Relaxed structures: Zr2Ta2Rh

Films of Zr2Ta2Rh with (101) faces were cut to different thicknesses. Each has the bulk's composition, and bare surfaces. Indices refer to the conventional cell of the ordered crystal (I4/mmm). The in-plane lattice was held at the bulk's, and all atoms relaxed.

The (101) surface of Zr2Ta2Rh (I4/mmm), 6.5 Å film, relaxed in r2SCAN:
10
Lattice="8.7357 0.0076 0 -0.6388 3.2716 0 0 0 18.8648" pbc="T T F"
Zr 7.549 1.474 6.739
Ta 4.396 0.858 7.134
Rh 0.407 0.079 8.096
Ta 5.547 2.781 8.577
Zr 2.252 2.138 8.693
Zr 7.77 1.517 10.172
Ta 4.475 0.874 10.287
Rh 1.519 0.297 10.769
Ta 5.627 2.797 11.731
Zr 2.473 2.181 12.126

The (101) surface of Zr2Ta2Rh (I4/mmm), 6.5 Å film, relaxed in PBEsol:
10
Lattice="8.6334 0.0001 0 -0.6341 3.2475 0 0 0 18.8648" pbc="T T F"
Zr 7.423 1.449 6.755
Ta 4.304 0.84 7.146
Rh 0.405 0.079 8.103
Ta 5.475 2.755 8.579
Zr 2.219 2.119 8.723
Zr 7.683 1.5 10.142
Ta 4.427 0.864 10.286
Rh 1.497 0.292 10.762
Ta 5.598 2.779 11.719
Zr 2.479 2.17 12.11

The (101) surface of Zr2Ta2Rh (I4/mmm), 9.7 Å film, relaxed in r2SCAN:
15
Lattice="8.7357 0.0076 0 -0.6388 3.2716 0 0 0 22.11" pbc="T T F"
Zr 7.461 1.457 6.666
Ta 4.172 0.815 7.228
Rh 0.507 0.099 7.952
Ta 5.511 2.774 8.439
Zr 2.235 2.135 8.924
Zr 7.86 1.535 9.894
Ta 4.612 0.901 10.261
Rh 1.283 0.251 11.055
Ta 6.051 2.88 11.849
Zr 2.804 2.246 12.216
Zr -0.307 1.638 13.186
Ta 5.153 1.006 13.671
Rh 2.06 0.402 14.158
Ta 6.492 2.966 14.882
Zr 3.203 2.323 15.444

The (101) surface of Zr2Ta2Rh (I4/mmm), 9.7 Å film, relaxed in PBEsol:
15
Lattice="8.6334 0.0001 0 -0.6341 3.2475 0 0 0 22.11" pbc="T T F"
Zr 7.33 1.431 6.693
Ta 4.077 0.796 7.257
Rh 0.499 0.098 7.957
Ta 5.431 2.746 8.462
Zr 2.195 2.114 8.965
Zr 7.757 1.515 9.881
Ta 4.547 0.888 10.282
Rh 1.268 0.248 11.055
Ta 5.988 2.855 11.828
Zr 2.779 2.228 12.229
Zr -0.292 1.629 13.145
Ta 5.105 0.997 13.648
Rh 2.037 0.398 14.153
Ta 6.459 2.947 14.853
Zr 3.205 2.312 15.417

The (101) surface of Zr2Ta2Rh (I4/mmm), 13.0 Å film, relaxed in r2SCAN:
20
Lattice="8.7357 0.0076 0 -0.6388 3.2716 0 0 0 25.3552" pbc="T T F"
Zr 7.473 1.459 6.636
Ta 4.124 0.805 7.242
Rh 0.518 0.101 7.917
Ta 5.504 2.773 8.405
Zr 2.224 2.132 8.968
Zr 7.855 1.534 9.844
Ta 4.599 0.898 10.268
Rh 1.33 0.26 11.074
Ta 6.055 2.88 11.748
Zr 2.846 2.254 12.273
Zr -0.276 1.644 13.082
Ta 5.251 1.025 13.607
Rh 1.879 0.367 14.281
Ta 6.706 3.008 15.088
Zr 3.451 2.372 15.512
Zr 0.345 1.766 16.387
Ta 5.802 1.133 16.95
Rh 2.691 0.525 17.438
Ta 7.182 3.1 18.113
Zr 3.833 2.447 18.719

The (101) surface of Zr2Ta2Rh (I4/mmm), 13.0 Å film, relaxed in PBEsol:
20
Lattice="8.6334 0.0001 0 -0.6341 3.2475 0 0 0 25.3552" pbc="T T F"
Zr 7.345 1.434 6.679
Ta 4.028 0.787 7.281
Rh 0.509 0.099 7.94
Ta 5.423 2.744 8.441
Zr 2.183 2.112 9.019
Zr 7.751 1.513 9.852
Ta 4.535 0.885 10.298
Rh 1.313 0.256 11.089
Ta 5.987 2.855 11.751
Zr 2.814 2.235 12.292
Zr -0.278 1.631 13.063
Ta 5.183 1.012 13.604
Rh 1.857 0.363 14.266
Ta 6.635 2.981 15.057
Zr 3.419 2.353 15.503
Zr 0.354 1.755 16.336
Ta 5.747 1.122 16.914
Rh 2.662 0.52 17.415
Ta 7.142 3.08 18.074
Zr 3.825 2.433 18.676
